Relaxed structures: TaNbV2O10

A uniaxial stress strained TaNbV2O10 along [001]. Positive strain is tensile. The atoms and the rest of the lattice relaxed, so that the only stress is the imposed one.

TaNbV2O10 (P4), +0.8% uniaxial strain along [001], relaxed in PBEsol (VASP):
{"group": "P4", "cell": {"a": 6.783, "c": 4.034}, "sites": [["Nb", "1a", 0, 0, 0.201], ["O", "1a", 0, 0, 0.7588], ["O", "1b", 0.5, 0.5, 0.2445], ["O", "4d", 0.0048, 0.2905, 0.2647], ["O", "4d", 0.2089, 0.5049, 0.7365], ["Ta", "1b", 0.5, 0.5, 0.7913], ["V", "2c", 0, 0.5, 0.4998]]}

TaNbV2O10 (P4), +1.6% uniaxial strain along [001], relaxed in PBEsol (VASP):
{"group": "P4", "cell": {"a": 6.773, "c": 4.066}, "sites": [["Nb", "1a", 0, 0, 0.199], ["O", "1a", 0, 0, 0.7612], ["O", "1b", 0.5, 0.5, 0.2423], ["O", "4d", 0.0047, 0.2906, 0.2656], ["O", "4d", 0.2089, 0.5048, 0.7354], ["Ta", "1b", 0.5, 0.5, 0.794], ["V", "2c", 0, 0.5, 0.4997]]}

TaNbV2O10 (P4), +2.4% uniaxial strain along [001], relaxed in PBEsol (VASP):
{"group": "P4", "cell": {"a": 6.763, "c": 4.098}, "sites": [["Nb", "1a", 0, 0, 0.1972], ["O", "1a", 0, 0, 0.7637], ["O", "1b", 0.5, 0.5, 0.2399], ["O", "4d", 0.0048, 0.2907, 0.2666], ["O", "4d", 0.2088, 0.5048, 0.7343], ["Ta", "1b", 0.5, 0.5, 0.7963], ["V", "2c", 0, 0.5, 0.4997]]}

TaNbV2O10 (P4), +2.4% uniaxial strain along [001], other dimensions held, relaxed in PBEsol (VASP):
{"group": "P4", "cell": {"a": 6.793, "c": 4.098}, "sites": [["Nb", "1a", 0, 0, 0.201], ["O", "1a", 0, 0, 0.7676], ["O", "1b", 0.5, 0.5, 0.2362], ["O", "4d", 0.0015, 0.2903, 0.2687], ["O", "4d", 0.2093, 0.5015, 0.7321], ["Ta", "1b", 0.5, 0.5, 0.7925], ["V", "2c", 0, 0.5, 0.4997]]}
